Relaxed structures: W3MoS8

Biaxial strain was applied to W3MoS8 in the (010) plane. Positive strain is tensile. Indices refer to the conventional cell of the ordered crystal (Imm2). On the hexagonal axes of the simpler crystal in which Mo and W aren't told apart, (010) is of the type {0001}. The atoms and the rest of the lattice relaxed, so that the only stress is the imposed one.

W3MoS8 (Imm2), +0.75% biaxial strain in the (010) plane, relaxed in PBE+D3(BJ) (VASP):
{"group": "Imm2", "cell": {"a": 3.176, "b": 24.168, "c": 5.502}, "sites": [["Mo", "2a", 0, 0, 0.6676], ["S", "4d", 0, 0.0646, 0.3333], ["S", "4d", 0, 0.1852, 0.6667], ["S", "4d", 0, 0.3148, 0.6666], ["S", "4d", 0, 0.4354, 0.3335], ["W", "2b", 0, 0.5, 0.6657], ["W", "4d", 0, 0.25, 0.3333]]}

W3MoS8 (Imm2), +1.5% biaxial strain in the (010) plane, relaxed in PBE+D3(BJ) (VASP):
{"group": "Imm2", "cell": {"a": 3.2, "b": 24.11, "c": 5.543}, "sites": [["Mo", "2a", 0, 0, 0.3323], ["S", "4d", 0, 0.0644, 0.6668], ["S", "4d", 0, 0.1854, 0.3333], ["S", "4d", 0, 0.3146, 0.3334], ["S", "4d", 0, 0.4356, 0.6664], ["W", "2b", 0, 0.5, 0.3344], ["W", "4d", 0, 0.25, 0.6667]]}

W3MoS8 (Imm2), +2.25% biaxial strain in the (010) plane, relaxed in PBE+D3(BJ) (VASP):
{"group": "Imm2", "cell": {"a": 3.224, "b": 24.051, "c": 5.584}, "sites": [["Mo", "2a", 0, 0, 0.6678], ["S", "4d", 0, 0.0642, 0.3331], ["S", "4d", 0, 0.1855, 0.6666], ["S", "4d", 0, 0.3145, 0.6665], ["S", "4d", 0, 0.4357, 0.3338], ["W", "2b", 0, 0.5, 0.6656], ["W", "4d", 0, 0.25, 0.3332]]}

W3MoS8 (Imm2), +2.25% biaxial strain in the (010) plane, other dimensions held, relaxed in PBE+D3(BJ) (VASP):
{"group": "Imm2", "cell": {"a": 3.224, "b": 24.226, "c": 5.584}, "sites": [["Mo", "2a", 0, 0, 0.6679], ["S", "4d", 0, 0.0638, 0.3331], ["S", "4d", 0, 0.186, 0.6666], ["S", "4d", 0, 0.314, 0.6665], ["S", "4d", 0, 0.4362, 0.3339], ["W", "2b", 0, 0.5, 0.6656], ["W", "4d", 0, 0.25, 0.3332]]}
